Relaxed structures: Hf

Films of Hf with (0001) faces were cut to different thicknesses. Each has the bulk's composition, and bare surfaces. The in-plane lattice was held at the bulk's, and all atoms relaxed.

The (0001) surface of Hf (P63/mmc), 7.6 Å film, relaxed in PBE (VASP):
3
Lattice="3.2021 0 0 -1.601 2.7731 0 0 0 18.0552" pbc="T T F"
Hf 1.601 0.924 6.601
Hf 0 1.849 9.028
Hf 1.601 0.924 11.454

The (0001) surface of Hf (P63/mmc), 12.6 Å film, relaxed in PBE (VASP):
5
Lattice="3.2021 0 0 -1.601 2.7731 0 0 0 23.1105" pbc="T T F"
Hf 1.601 0.924 6.614
Hf 0 1.849 8.975
Hf 1.601 0.924 11.555
Hf 0 1.849 14.136
Hf 1.601 0.924 16.496

The (0001) surface of Hf (P63/mmc), 17.7 Å film, relaxed in PBE (VASP):
7
Lattice="3.2021 0 0 -1.601 2.7731 0 0 0 28.1657" pbc="T T F"
Hf 1.601 0.924 6.609
Hf 0 1.849 8.968
Hf 1.601 0.924 11.578
Hf 0 1.849 14.083
Hf 1.601 0.924 16.588
Hf 0 1.849 19.197
Hf 1.601 0.924 21.557

The (0001) surface of Hf (P63/mmc), 22.7 Å film, relaxed in PBE (VASP):
9
Lattice="3.2021 0 0 -1.601 2.7731 0 0 0 33.2209" pbc="T T F"
Hf 1.601 0.924 6.605
Hf 0 1.849 8.966
Hf 1.601 0.924 11.576
Hf 0 1.849 14.074
Hf 1.601 0.924 16.61
Hf 0 1.849 19.147
Hf 1.601 0.924 21.645
Hf 0 1.849 24.254
Hf 1.601 0.924 26.616
